Relaxed structures: LaCoP

Biaxial strain was applied to LaCoP in the (001) plane. Positive strain is tensile. The atoms and the rest of the lattice relaxed, so that the only stress is the imposed one.

LaCoP (I41md), relaxed in BEEF-vdW (VASP):
{"group": "I4_1md", "cell": {"a": 4.074, "c": 13.76}, "sites": [["Co", "4a", 0, 0, 0.5881], ["La", "4a", 0, 0, 0.9995], ["P", "4a", 0, 0, 0.4197]]}

LaCoP (I41md), relaxed in r2SCAN+SOC (our DFT code):
{"group": "I4_1md", "cell": {"a": 4.074, "c": 13.59}, "sites": [["Co", "4a", 0, 0, 0.5891], ["La", "4a", 0, 0, 0.9984], ["P", "4a", 0, 0, 0.4198]]}

LaCoP (I41md), relaxed in HSE06 (our DFT code):
{"group": "I4_1md", "cell": {"a": 4.021, "c": 13.758}, "sites": [["Co", "4a", 0, 0, 0.5871], ["La", "4a", 0, 0, 0.9995], ["P", "4a", 0, 0, 0.4206]]}

LaCoP (I41md), relaxed in LDA (CP2K):
{"group": "I4_1md", "cell": {"a": 4.02, "c": 13.351}, "sites": [["Co", "4a", 0, 0, 0.5892], ["La", "4a", 0, 0, 0.9985], ["P", "4a", 0, 0, 0.4196]]}

LaCoP (I41md), -1.6% biaxial strain in the (001) plane, relaxed in r2SCAN (our DFT code):
{"group": "I4_1md", "cell": {"a": 4.01, "c": 13.792}, "sites": [["Co", "4a", 0, 0, 0.5879], ["La", "4a", 0, 0, 0.9995], ["P", "4a", 0, 0, 0.4199]]}

LaCoP (I41md), -1.6% biaxial strain in the (001) plane, relaxed in PBEsol (our DFT code):
{"group": "I4_1md", "cell": {"a": 3.963, "c": 13.647}, "sites": [["Co", "4a", 0, 0, 0.5877], ["La", "4a", 0, 0, 0.9998], ["P", "4a", 0, 0, 0.4198]]}

LaCoP (I41md), -1.6% biaxial strain in the (001) plane, relaxed in BEEF-vdW (VASP):
{"group": "I4_1md", "cell": {"a": 4.009, "c": 13.958}, "sites": [["Co", "4a", 0, 0, 0.5871], ["La", "4a", 0, 0, 0.0004], ["P", "4a", 0, 0, 0.4198]]}

LaCoP (I41md), -1.6% biaxial strain in the (001) plane, relaxed in r2SCAN+SOC (our DFT code):
{"group": "I4_1md", "cell": {"a": 4.009, "c": 13.793}, "sites": [["Co", "4a", 0, 0, 0.5879], ["La", "4a", 0, 0, 0.9996], ["P", "4a", 0, 0, 0.4198]]}

LaCoP (I41md), -1.6% biaxial strain in the (001) plane, relaxed in HSE06 (our DFT code):
{"group": "I4_1md", "cell": {"a": 3.956, "c": 13.996}, "sites": [["Co", "4a", 0, 0, 0.585], ["La", "4a", 0, 0, 0.0015], ["P", "4a", 0, 0, 0.4208]]}

LaCoP (I41md), -1.6% biaxial strain in the (001) plane, relaxed in LDA (CP2K):
{"group": "I4_1md", "cell": {"a": 3.956, "c": 13.555}, "sites": [["Co", "4a", 0, 0, 0.5881], ["La", "4a", 0, 0, 0.9995], ["P", "4a", 0, 0, 0.4197]]}

LaCoP (I41md), -0.8% biaxial strain in the (001) plane, relaxed in r2SCAN (our DFT code):
{"group": "I4_1md", "cell": {"a": 4.043, "c": 13.69}, "sites": [["Co", "4a", 0, 0, 0.5886], ["La", "4a", 0, 0, 0.9989], ["P", "4a", 0, 0, 0.4199]]}

LaCoP (I41md), -0.8% biaxial strain in the (001) plane, relaxed in PBEsol (our DFT code):
{"group": "I4_1md", "cell": {"a": 3.995, "c": 13.544}, "sites": [["Co", "4a", 0, 0, 0.5883], ["La", "4a", 0, 0, 0.9992], ["P", "4a", 0, 0, 0.4198]]}

LaCoP (I41md), -0.8% biaxial strain in the (001) plane, relaxed in BEEF-vdW (VASP):
{"group": "I4_1md", "cell": {"a": 4.042, "c": 13.858}, "sites": [["Co", "4a", 0, 0, 0.5876], ["La", "4a", 0, 0, 0.9999], ["P", "4a", 0, 0, 0.4198]]}

LaCoP (I41md), -0.8% biaxial strain in the (001) plane, relaxed in r2SCAN+SOC (our DFT code):
{"group": "I4_1md", "cell": {"a": 4.042, "c": 13.691}, "sites": [["Co", "4a", 0, 0, 0.5885], ["La", "4a", 0, 0, 0.999], ["P", "4a", 0, 0, 0.4198]]}

LaCoP (I41md), -0.8% biaxial strain in the (001) plane, relaxed in HSE06 (our DFT code):
{"group": "I4_1md", "cell": {"a": 3.988, "c": 13.859}, "sites": [["Co", "4a", 0, 0, 0.5865], ["La", "4a", 0, 0, 0.0003], ["P", "4a", 0, 0, 0.4206]]}

LaCoP (I41md), -0.8% biaxial strain in the (001) plane, relaxed in LDA (CP2K):
{"group": "I4_1md", "cell": {"a": 3.988, "c": 13.451}, "sites": [["Co", "4a", 0, 0, 0.5886], ["La", "4a", 0, 0, 0.999], ["P", "4a", 0, 0, 0.4197]]}

LaCoP (I41md), +0.8% biaxial strain in the (001) plane, relaxed in r2SCAN (our DFT code):
{"group": "I4_1md", "cell": {"a": 4.108, "c": 13.489}, "sites": [["Co", "4a", 0, 0, 0.5897], ["La", "4a", 0, 0, 0.9978], ["P", "4a", 0, 0, 0.4198]]}

LaCoP (I41md), +0.8% biaxial strain in the (001) plane, relaxed in PBEsol (our DFT code):
{"group": "I4_1md", "cell": {"a": 4.06, "c": 13.344}, "sites": [["Co", "4a", 0, 0, 0.5895], ["La", "4a", 0, 0, 0.9982], ["P", "4a", 0, 0, 0.4196]]}

LaCoP (I41md), +0.8% biaxial strain in the (001) plane, relaxed in BEEF-vdW (VASP):
{"group": "I4_1md", "cell": {"a": 4.107, "c": 13.664}, "sites": [["Co", "4a", 0, 0, 0.5886], ["La", "4a", 0, 0, 0.9992], ["P", "4a", 0, 0, 0.4195]]}

LaCoP (I41md), +0.8% biaxial strain in the (001) plane, relaxed in r2SCAN+SOC (our DFT code):
{"group": "I4_1md", "cell": {"a": 4.107, "c": 13.491}, "sites": [["Co", "4a", 0, 0, 0.5897], ["La", "4a", 0, 0, 0.9979], ["P", "4a", 0, 0, 0.4197]]}

LaCoP (I41md), +0.8% biaxial strain in the (001) plane, relaxed in HSE06 (our DFT code):
{"group": "I4_1md", "cell": {"a": 4.052, "c": 13.673}, "sites": [["Co", "4a", 0, 0, 0.5877], ["La", "4a", 0, 0, 0.9988], ["P", "4a", 0, 0, 0.4207]]}

LaCoP (I41md), +0.8% biaxial strain in the (001) plane, relaxed in LDA (CP2K):
{"group": "I4_1md", "cell": {"a": 4.052, "c": 13.251}, "sites": [["Co", "4a", 0, 0, 0.5897], ["La", "4a", 0, 0, 0.9981], ["P", "4a", 0, 0, 0.4195]]}

LaCoP (I41md), +1.6% biaxial strain in the (001) plane, relaxed in r2SCAN (our DFT code):
{"group": "I4_1md", "cell": {"a": 4.14, "c": 13.389}, "sites": [["Co", "4a", 0, 0, 0.5903], ["La", "4a", 0, 0, 0.9974], ["P", "4a", 0, 0, 0.4196]]}

LaCoP (I41md), +1.6% biaxial strain in the (001) plane, relaxed in PBEsol (our DFT code):
{"group": "I4_1md", "cell": {"a": 4.092, "c": 13.246}, "sites": [["Co", "4a", 0, 0, 0.5901], ["La", "4a", 0, 0, 0.9977], ["P", "4a", 0, 0, 0.4195]]}

LaCoP (I41md), +1.6% biaxial strain in the (001) plane, relaxed in BEEF-vdW (VASP):
{"group": "I4_1md", "cell": {"a": 4.139, "c": 13.568}, "sites": [["Co", "4a", 0, 0, 0.5891], ["La", "4a", 0, 0, 0.9988], ["P", "4a", 0, 0, 0.4194]]}

LaCoP (I41md), +1.6% biaxial strain in the (001) plane, relaxed in r2SCAN+SOC (our DFT code):
{"group": "I4_1md", "cell": {"a": 4.14, "c": 13.391}, "sites": [["Co", "4a", 0, 0, 0.5902], ["La", "4a", 0, 0, 0.9975], ["P", "4a", 0, 0, 0.4196]]}

LaCoP (I41md), +1.6% biaxial strain in the (001) plane, relaxed in HSE06 (our DFT code):
{"group": "I4_1md", "cell": {"a": 4.084, "c": 13.582}, "sites": [["Co", "4a", 0, 0, 0.5882], ["La", "4a", 0, 0, 0.9982], ["P", "4a", 0, 0, 0.4208]]}

LaCoP (I41md), +1.6% biaxial strain in the (001) plane, relaxed in LDA (CP2K):
{"group": "I4_1md", "cell": {"a": 4.084, "c": 13.153}, "sites": [["Co", "4a", 0, 0, 0.5903], ["La", "4a", 0, 0, 0.9977], ["P", "4a", 0, 0, 0.4193]]}

LaCoP (I41md), +1.6% biaxial strain in the (001) plane, other dimensions held, relaxed in r2SCAN (our DFT code):
{"group": "I4_1md", "cell": {"a": 4.14, "c": 13.589}, "sites": [["Co", "4a", 0, 0, 0.5897], ["La", "4a", 0, 0, 0.9978], ["P", "4a", 0, 0, 0.4198]]}

LaCoP (I41md), +1.6% biaxial strain in the (001) plane, other dimensions held, relaxed in PBEsol (our DFT code):
{"group": "I4_1md", "cell": {"a": 4.092, "c": 13.443}, "sites": [["Co", "4a", 0, 0, 0.5896], ["La", "4a", 0, 0, 0.9981], ["P", "4a", 0, 0, 0.4197]]}

LaCoP (I41md), +1.6% biaxial strain in the (001) plane, other dimensions held, relaxed in BEEF-vdW (VASP):
{"group": "I4_1md", "cell": {"a": 4.139, "c": 13.761}, "sites": [["Co", "4a", 0, 0, 0.5887], ["La", "4a", 0, 0, 0.9991], ["P", "4a", 0, 0, 0.4195]]}

LaCoP (I41md), +1.6% biaxial strain in the (001) plane, other dimensions held, relaxed in r2SCAN+SOC (our DFT code):
{"group": "I4_1md", "cell": {"a": 4.14, "c": 13.591}, "sites": [["Co", "4a", 0, 0, 0.5897], ["La", "4a", 0, 0, 0.9979], ["P", "4a", 0, 0, 0.4198]]}

LaCoP (I41md), +1.6% biaxial strain in the (001) plane, other dimensions held, relaxed in HSE06 (our DFT code):
{"group": "I4_1md", "cell": {"a": 4.084, "c": 13.765}, "sites": [["Co", "4a", 0, 0, 0.5877], ["La", "4a", 0, 0, 0.9987], ["P", "4a", 0, 0, 0.4209]]}

LaCoP (I41md), +1.6% biaxial strain in the (001) plane, other dimensions held, relaxed in LDA (CP2K):
{"group": "I4_1md", "cell": {"a": 4.084, "c": 13.351}, "sites": [["Co", "4a", 0, 0, 0.5898], ["La", "4a", 0, 0, 0.998], ["P", "4a", 0, 0, 0.4195]]}
